Cu2Sb2S5 (P-3m1)

Cu2Sb2S5 was derived from Cu2Sb2Te5 (P-3m1; itself made from Ge2Sb2Te5 by substitution) by replacing Te by S.

Method
The geometry is from PBE+D3(BJ) (VASP, 500 eV cutoff) under symmetry constraints.

Computing times, on virtual CPUs of a shared server
Method | k-points | One run
PBE+D3(BJ) (VASP) | 10×10×2 | 4.1 min on 1 CPU
One run is the wall time to compute the 9-atom cell from scratch, at fixed geometry with those k-points, plus any analysis of its bands, orbitals and charges, which differs between methods.

The density of states is a broadened average over interpolated bands, and can be 20% or more from the value at the Fermi level itself. In a related crystal, the density of states at E_F still moved on a denser k-mesh. The formation energy's elemental references include the S8 molecule.

Structure
The crystal is trigonal (P-3m1). Its primitive cell in fractional coordinates:
a, b, c = 3.681, 3.681, 14.377 Å; α, β, γ = 90°, 90°, 120°
Cu 0.3333 0.6667 0.9116
Cu 0.6667 0.3333 0.0884
Sb 0 0 0.6985
Sb 0 0 0.3015
S 0 0 0
S 0.6667 0.3333 0.8209
S 0.3333 0.6667 0.1791
S 0.3333 0.6667 0.5913
S 0.6667 0.3333 0.4087

Properties
Property | PBE+D3(BJ)
Formation energy (eV/atom) | −0.226
Volume per atom (Å³) | 18.75
Density of states at E_F (states/eV per atom) | 0.60

It has no band gap in PBE+D3(BJ), and the states at the Fermi level are mainly S p and Cu d.